Computed properties of LiGaSSe (Pmn21)

The starting structure is that of GeSe (Pnma), with half of the Se replaced by S and Ge replaced by equal parts of Li and Ga in one ordered arrangement.

How was it computed?
PBEsol: plane-wave DFT (GPAW), gave the structure
HSE06@PBE: hybrid DFT (GPAW), at the PBEsol geometry
PET-OMat-S: machine-learned potential, relaxed for itself
r2SCAN: meta-GGA DFT (GPAW), at the PBEsol geometry

Computing times, on virtual CPUs of a shared server
Method | k-points | One run
PBEsol (GPAW) | 7×3×5 | 76 s on 2 CPUs
r2SCAN (GPAW) | 7×3×5 | 2.9 min on 2 CPUs
HSE06@PBE (GPAW) | 4×2×3 | 92 s on 2 CPUs
PET-OMat-S | n/a | under 1 s on 1 CPU
One run is the wall time to compute the 8-atom cell from scratch, at fixed geometry with those k-points, plus any analysis of its bands, orbitals and charges, which differs between methods.

The formation energy's elemental references include the S8 molecule.

Where are the atoms?
The crystal is orthorhombic (Pmn21). Its primitive cell in POSCAR format:
LiGaSSe
1.0
3.8734 0 0
0 8.2921 0
0 0 5.4065
Li S Ga Se
2 2 2 2
Direct
0.5 0.8668 0.8707
0 0.1332 0.3707
0.5 0.6095 0.6213
0 0.3905 0.1213
0 0.627 0.3604
0.5 0.373 0.8604
0 0.8661 0.1476
0.5 0.1339 0.6476

Li has 1 S at 2.52 and 3 Se at 2.45 to 2.52 Å; Ga has 3 S at 2.35 to 2.40 and 1 Se at 2.29 Å.

What does the calculation predict?
Property | Method and value
Band gap (eV) | PBEsol gives 0.70, HSE06@PBE gives 1.67, r2SCAN gives 1.14
Formation energy (eV/atom) | PBEsol gives −0.851, PET-OMat-S gives −0.865
Volume per atom (Å³) | PBEsol gives 21.71, PET-OMat-S gives 22.34
Harmonic-mean electron mass (m_e) | PBEsol gives 0.249
Harmonic-mean hole mass (m_e) | PBEsol gives 0.78
Highest TO phonon at Γ (cm⁻¹) | PBEsol gives 386, PET-OMat-S gives 379

In PBEsol the gap is indirect; the valence edge is mainly Se p.

What is known of its stability?
At 0 K, PBEsol finds it unstable against strain.